Relaxed structures: BaCd2AgZn

In BaCd2AgZn, a fraction x of the Ba atoms was replaced by Sr. Every composition used one cell of 10 atoms with 2 of these sites, and the atoms and the lattice relaxed.

BaCd2AgZn (Fmm2), relaxed in PBEsol (our DFT code):
{"group": "Fmm2", "cell": {"a": 6.423, "b": 6.434, "c": 11.89}, "sites": [["Ag", "4a", 0, 0, 0.39], ["Ba", "4a", 0, 0, 0.9987], ["Cd", "8b", 0.25, 0.25, 0.2449], ["Zn", "4a", 0, 0, 0.6114]]}

BaCd2AgZn (Fmm2), relaxed in SOGGA (VASP):
{"group": "Fmm2", "cell": {"a": 6.386, "b": 6.396, "c": 11.887}, "sites": [["Ag", "4a", 0, 0, 0.3903], ["Ba", "4a", 0, 0, 0.9987], ["Cd", "8b", 0.25, 0.25, 0.2449], ["Zn", "4a", 0, 0, 0.6109]]}

BaSrCd4Ag2Zn2 (Amm2), relaxed in SOGGA (VASP):
{"group": "Amm2", "cell": {"a": 6.297, "b": 6.311, "c": 11.896}, "sites": [["Ag", "2a", 0, 0, 0.6073], ["Ag", "2b", 0.5, 0, 0.1089], ["Ba", "2b", 0.5, 0, 0.5014], ["Cd", "8f", 0.2465, 0.2499, 0.7549], ["Sr", "2a", 0, 0, 0.0011], ["Zn", "2a", 0, 0, 0.3922], ["Zn", "2b", 0.5, 0, 0.89]]}

BaSrCd4Ag2Zn2 (Amm2), relaxed in optB86b-vdW (VASP):
{"group": "Amm2", "cell": {"a": 6.392, "b": 6.396, "c": 12.03}, "sites": [["Ag", "2a", 0, 0, 0.6068], ["Ag", "2b", 0.5, 0, 0.1084], ["Ba", "2b", 0.5, 0, 0.5016], ["Cd", "8f", 0.2462, 0.2499, 0.7548], ["Sr", "2a", 0, 0, 0.0015], ["Zn", "2a", 0, 0, 0.3926], ["Zn", "2b", 0.5, 0, 0.8903]]}

BaSrCd4Ag2Zn2 (Amm2), relaxed in r2SCAN (our DFT code):
{"group": "Amm2", "cell": {"a": 6.434, "b": 6.444, "c": 11.967}, "sites": [["Ag", "2a", 0, 0, 0.6081], ["Ag", "2b", 0.5, 0, 0.1097], ["Ba", "2b", 0.5, 0, 0.5018], ["Cd", "8f", 0.2454, 0.2497, 0.2552], ["Sr", "2a", 0, 0, 0.0008], ["Zn", "2a", 0, 0, 0.3914], ["Zn", "2b", 0.5, 0, 0.8877]]}

BaSrCd4Ag2Zn2 (Amm2), relaxed in HISS (our DFT code):
{"group": "Amm2", "cell": {"a": 6.48, "b": 6.482, "c": 12.185}, "sites": [["Ag", "2a", 0, 0, 0.608], ["Ag", "2b", 0.5, 0, 0.1095], ["Ba", "2b", 0.5, 0, 0.5011], ["Cd", "8f", 0.2452, 0.2498, 0.255], ["Sr", "2a", 0, 0, 0.0004], ["Zn", "2a", 0, 0, 0.3925], ["Zn", "2b", 0.5, 0, 0.8887]]}

BaSrCd4Ag2Zn2 (Amm2), relaxed in HSE06 (our DFT code):
{"group": "Amm2", "cell": {"a": 6.492, "b": 6.49, "c": 12.195}, "sites": [["Ag", "2a", 0, 0, 0.3921], ["Ag", "2b", 0.5, 0, 0.8906], ["Ba", "2b", 0.5, 0, 0.4988], ["Cd", "8f", 0.2453, 0.2499, 0.7454], ["Sr", "2a", 0, 0, 0.9991], ["Zn", "2a", 0, 0, 0.607], ["Zn", "2b", 0.5, 0, 0.1105]]}

SrCd2AgZn (Fmm2), relaxed in PBEsol (our DFT code):
{"group": "Fmm2", "cell": {"a": 6.246, "b": 6.247, "c": 11.884}, "sites": [["Ag", "4a", 0, 0, 0.6067], ["Cd", "8b", 0.25, 0.25, 0.255], ["Sr", "4a", 0, 0, 0.0013], ["Zn", "4a", 0, 0, 0.3922]]}

SrCd2AgZn (Fmm2), relaxed in r2SCAN (our DFT code):
{"group": "Fmm2", "cell": {"a": 6.33, "b": 6.336, "c": 11.959}, "sites": [["Ag", "4a", 0, 0, 0.6071], ["Cd", "8b", 0.25, 0.25, 0.2553], ["Sr", "4a", 0, 0, 0.0012], ["Zn", "4a", 0, 0, 0.3914]]}

SrCd2AgZn (Fmm2), relaxed in HSE06 (our DFT code):
{"group": "Fmm2", "cell": {"a": 6.4, "b": 6.404, "c": 12.133}, "sites": [["Ag", "4a", 0, 0, 0.6071], ["Cd", "8b", 0.25, 0.25, 0.2548], ["Sr", "4a", 0, 0, 0.0011], ["Zn", "4a", 0, 0, 0.3923]]}
